Mg6S3Se2Te (Cm)

Mg6S3Se2Te was built from Cd6S3Se2Te (Cm; itself made from CdS by substitution) by replacing Cd by Mg.

We optimised the atoms and lattice with plane-wave PBEsol in Quantum ESPRESSO, keeping the symmetry. We then ran the hybrid PBE0@PBE (GPAW) on the result. For comparison we relaxed it with the machine-learned potential PET-OMAD-S.

Computing times, on virtual CPUs of a shared server
Method | k-points | One run
PBEsol (Quantum ESPRESSO) | 6×6×3 | 2.6 min on 8 CPUs
r2SCAN (VASP) | 6×6×3 | not given
PBE0@PBE (GPAW) | 3×3×2 | not given
PET-OMAD-S | n/a | under 1 s on 1 CPU
One run is the wall time to compute the 12-atom cell from scratch, at fixed geometry with those k-points, plus any analysis of its bands, orbitals and charges, which differs between methods.

Spin-orbit coupling is left out of the properties listed below, though the crystal holds Te. The formation energy's elemental references include the S8 molecule.

data_Mg6S3Se2Te
_symmetry_space_group_name_H-M 'Cm'
_symmetry_Int_Tables_number 8
_cell_length_a 15.25
_cell_length_b 4.181
_cell_length_c 9.825
_cell_angle_alpha 90
_cell_angle_beta 104.47
_cell_angle_gamma 90
loop_
_atom_site_label
_atom_site_fract_x
_atom_site_fract_y
_atom_site_fract_z
S1 0.8537 0 0.8254
S2 0.5126 0 0.1451
S3 0.5653 0 0.7735
Se1 0.2369 0 0.0856
Se2 0.9098 0 0.4267
Mg1 0.7204 0 0.9292
Mg2 0.1014 0 0.2015
Mg3 0.3915 0 0.2711
Mg4 0.7925 0 0.5703
Mg5 0.0492 0 0.636
Mg6 0.441 0 0.894
Te1 0.1794 0 0.4876

Property | Method and value
Band gap (eV) | PBEsol gives 1.92, PBE0@PBE gives 3.59
Formation energy (eV/atom) | PBEsol gives −1.235, PET-OMAD-S gives −1.237
Volume per atom (Å³) | PBEsol gives 25.28, PET-OMAD-S gives 25.30
Bulk modulus (GPa) | PET-OMAD-S gives 48
Harmonic-mean electron mass (m_e) | PBEsol gives 0.220

In PBEsol the gap is nearly direct; the valence edge is mainly Te p.

At 0 K, PET-OMAD-S finds no imaginary vibration in a supercell of 24 atoms.